Relaxed structures: Pd

The outermost plane of Pd on both faces of a (001) film of Pd was replaced by Co, Cu or Au. The film has 5 atoms in its cell. They relaxed, at the in-plane lattice that an earlier step gave it.

A (001) film of Pd, about 10 Å thick, relaxed in PBEsol (VASP):
5
Lattice="2.7384 0 0 0 2.7384 0 0 0 20.7467" pbc="T T F"
Pd 1.369 1.369 6.539
Pd 0 0 8.445
Pd 1.369 1.369 10.373
Pd 0 0 12.302
Pd 1.369 1.369 14.207

A (001) film of Pd, about 10 Å thick, with Co for the outermost Pd, spin-polarized, relaxed in PBEsol (VASP):
5
Lattice="2.7384 0 0 0 2.7384 0 0 0 20.6678" pbc="T T F"
Co 1.369 1.369 6.735
Pd 0 0 8.333
Pd 1.369 1.369 10.334
Pd 0 0 12.335
Co 1.369 1.369 13.932

A (001) film of Pd, about 10 Å thick, with Cu for the outermost Pd, relaxed in PBEsol (VASP):
5
Lattice="2.7384 0 0 0 2.7384 0 0 0 20.6678" pbc="T T F"
Cu 1.369 1.369 6.684
Pd 0 0 8.357
Pd 1.369 1.369 10.334
Pd 0 0 12.311
Cu 1.369 1.369 13.984

A (001) film of Pd, about 10 Å thick, with Au for the outermost Pd, relaxed in PBEsol (VASP):
5
Lattice="2.7384 0 0 0 2.7384 0 0 0 20.6678" pbc="T T F"
Au 1.369 1.369 6.322
Pd 0 0 8.38
Pd 1.369 1.369 10.334
Pd 0 0 12.288
Au 1.369 1.369 14.345
